Mg2Hg2STe3 (P3m1)

This crystal was modelled from Cd2Hg2STe3 (P3m1; itself made from CdTe by substitution) by replacing Cd by Mg.

Method
Structure relaxed by r2SCAN in our DFT code. Relaxed separately: the hybrid HSE06 (our DFT code), PBEsol (our DFT code) and the machine-learned potential MACE-MPA-0+D3(BJ).

Computing times, on virtual CPUs of a shared AMD EPYC server
Method | k-points | One run
r2SCAN (our DFT code) | 6×6×2 | 50 s on 1 CPU
PBEsol (our DFT code) | 6×6×2 | 28 s on 1 CPU
LAK (VASP) | 6×6×2 | not given
TPSSh (VASP) | 4×4×1 | not given
HSE06 (our DFT code) | 4×4×1 | 78 s on 1 CPU
MACE-MPA-0+D3(BJ) | n/a | under 1 s on 1 CPU
One run is the wall time to compute the 8-atom cell from scratch, at fixed geometry with those k-points, plus any analysis of its bands, orbitals and charges, which differs between methods. Semilocal runs correct the energies, forces and stresses of TPSSh (VASP) and HSE06 (our DFT code) for a coarse k-mesh, and a single run's time leaves them out.

Spin-orbit coupling is left out of the properties listed below, though the crystal holds Hg and Te. The formation energy's elemental references include the S8 molecule. The HSE06 k-mesh is coarse, which can put its gap about 0.1 eV off.

Structure
The crystal is trigonal, P3m1 (No. 156), with a = 4.502 Å, c = 14.615 Å. Its sites are S 1b (1/3, 2/3, 0.9339); Mg 1a (0, 0, 0.5075), 1b (1/3, 2/3, 0.7671); Te 1a (0, 0, 0.1743), 1b (1/3, 2/3, 0.4412), 1a (0, 0, 0.6983); Hg 1a (0, 0, 0.9797), 1b (1/3, 2/3, 0.2480).

Stability
At 0 K, PBEsol finds no imaginary vibration at the zone centre.

Properties
Property | r2SCAN | HSE06 | PBEsol | MACE-MPA-0+D3(BJ)
Band gap (eV) | 0.00 | 0.39 | 0.00 | n/a
Formation energy (eV/atom) | −0.640 | −0.658 | −0.501 | −0.492
Volume per atom (Å³) | 32.06 | 31.97 | 31.38 | 32.04
Bulk modulus (GPa) | 41 | n/a | 41 | 41
Harmonic-mean electron mass (m_e) | n/a | 0.080 | n/a | n/a
Harmonic-mean hole mass (m_e) | n/a | 0.18 | n/a | n/a
Shear modulus (GPa) | 12 | n/a | 12 | 13
Debye temperature from elasticity (K) | 157 | n/a | 152 | 161
Highest TO phonon at Γ (cm⁻¹) | n/a | n/a | 349 | 337

It has no band gap in r2SCAN.